Relaxed structures: ZnGeO3

Films of ZnGeO3 with (11-20) faces were cut to different thicknesses. Each has the bulk's composition, and bare surfaces. Indices refer to the conventional cell of the ordered crystal (R-3). The in-plane lattice was held at the bulk's, and all atoms relaxed.

The (11-20) surface of ZnGeO3 (R-3), 5.0 Å film, relaxed in PBE (GPAW):
20
Lattice="7.4732 0 0 -0.6708 5.4755 0 0 0 17.5016" pbc="T T F"
O 5.887 2.376 6.607
O 3.089 1.089 6.822
O 0.202 5.186 6.774
Zn 0.288 1.577 7.085
Ge 4.762 1.22 7.511
Ge 1.807 4.96 7.632
Zn 6.245 4.08 7.678
O 3.685 4.732 7.865
O 1.282 3.054 8.027
O 6.422 0.605 8.397
O 4.453 2.132 9.105
O 1.449 5.159 9.475
O 6.518 3.481 9.636
Zn 3.958 4.133 9.823
Ge 0.923 3.253 9.869
Ge 6.112 1.518 9.991
Zn 3.113 1.161 10.416
O 0.313 1.649 10.679
O 2.529 3.028 10.727
O 4.987 0.362 10.894

The (11-20) surface of ZnGeO3 (R-3), 7.6 Å film, relaxed in PBE (GPAW):
30
Lattice="7.4732 0 0 -0.6708 5.4755 0 0 0 20.0224" pbc="T T F"
O 5.336 2.414 6.426
O 0.219 4.994 6.652
O 2.919 1.051 6.892
Zn 6.342 3.773 7.223
Zn 0.746 1.351 7.537
Ge 4.644 1.24 7.563
Ge 1.834 4.83 7.554
O 3.713 4.779 7.832
O 1.381 3.101 8.252
O 6.444 0.912 8.37
O 1.196 5.438 9.21
O 4.277 1.944 9.289
O 6.375 3.526 9.358
Zn 4.24 4.044 9.628
Ge 6.11 1.703 10.03
Ge 0.693 3.772 9.992
Zn 2.562 1.432 10.394
O 0.427 1.95 10.665
O 2.525 3.531 10.733
O 5.606 0.037 10.812
O 0.359 4.563 11.652
O 5.421 2.374 11.77
O 3.089 0.696 12.19
Ge 4.968 0.646 12.468
Zn 6.056 4.125 12.486
Ge 2.159 4.235 12.46
Zn 0.46 1.703 12.799
O 3.883 4.425 13.131
O 6.584 0.482 13.37
O 1.466 3.061 13.596

The (11-20) surface of ZnGeO3 (R-3), 10.1 Å film, relaxed in PBE (GPAW):
40
Lattice="7.4732 0 0 -0.6708 5.4755 0 0 0 22.5432" pbc="T T F"
O 5.32 2.482 6.382
O 0.187 5.053 6.667
O 2.884 1.104 6.882
Zn 6.295 3.84 7.23
Ge 4.617 1.317 7.52
Zn 0.699 1.415 7.542
Ge 1.804 4.887 7.567
O 3.681 4.867 7.876
O 1.374 3.16 8.277
O 6.39 1.006 8.367
O 1.812 0.033 9.216
O 4.249 2.097 9.206
O 6.354 3.646 9.345
Zn 4.24 4.205 9.721
Ge 6.035 1.818 10.02
Ge 0.652 3.853 10.016
Zn 2.608 1.584 10.2
O 0.376 2.019 10.582
O 2.46 3.628 10.783
O 5.561 0.196 10.889
O 5.313 2.541 11.654
O 0.27 4.585 11.76
O 3.025 0.718 11.961
Zn 0.793 1.153 12.344
Ge 4.84 0.92 12.523
Ge 2.079 4.36 12.527
Zn 5.964 4.009 12.822
O 3.85 4.568 13.198
O 6.625 0.641 13.337
O 1.59 2.705 13.327
O 4.484 1.731 14.176
O 1.357 5.053 14.266
O 6.522 3.347 14.667
Zn 2.703 1.323 15.001
Ge 6.258 1.421 15.023
Ge 0.927 3.326 14.976
Zn 3.909 4.373 15.313
O 0.518 1.633 15.662
O 2.544 3.16 15.877
O 5.554 0.256 16.162
